Monoclinic In3Au2Sb2P3 from first principles

This crystal was built from In3Ga2Sb5 (C2/m; itself made from InSb by substitution) by replacing Ga by Au, then replacing 60% of the Sb by P in an ordered pattern.

Structure relaxed by r2SCAN in the program VASP. Relaxed separately: PBEsol (VASP) and the machine-learned potential MACE-MPA-0.

Computing times, on virtual CPUs of a shared Intel Xeon server
Method | k-points | One run
r2SCAN (VASP) | 7×7×7 | not given
r2SCAN (GPAW) | 7×7×7 | 21 min on 8 CPUs
PBEsol (VASP) | 7×7×7 | not given
TM (VASP) | 7×7×7 | not given
MACE-MPA-0 | n/a | under 1 s on 1 CPU
One run is the wall time to compute the 10-atom cell from scratch, at fixed geometry with those k-points, plus any analysis of its bands, orbitals and charges, which differs between methods.

The formation energy's elemental references include orthorhombic P. The density of states is a broadened average over interpolated bands, and can be 20% or more from the value at the Fermi level itself.

Property | Method and value
Formation energy (eV/atom) | r2SCAN gives 0.045, PBEsol gives 0.034, MACE-MPA-0 gives 0.063
Volume per atom (Å³) | r2SCAN gives 21.90, PBEsol gives 21.39, MACE-MPA-0 gives 22.36
Bulk modulus (GPa) | MACE-MPA-0 gives 63
Density of states within 0.4 eV of E_F (states/eV per atom) | r2SCAN gives 0.45, PBEsol gives 0.46

It has no band gap in r2SCAN.

At 0 K, MACE-MPA-0 finds no imaginary vibration in a supercell of 20 atoms. In r2SCAN it is unstable against its elements.

The crystal is monoclinic (Cm). Its primitive cell in POSCAR format:
In3Au2Sb2P3
1.0
0 -3.848 0
-6.7547 1.924 0.0223
-1.8135 1.924 -8.4183
Au In P Sb
2 3 3 2
Direct
0.213 0.1202 0.3059
0.8033 0.9038 0.7028
0.9821 0.4557 0.5084
0.6139 0.3482 0.8795
0.3756 0.6541 0.0971
0.3853 0.1645 0.6061
0.2139 0.6421 0.7856
0.7921 0.3771 0.2072
0.0082 0.0093 0.0071
0.6127 0.825 0.4004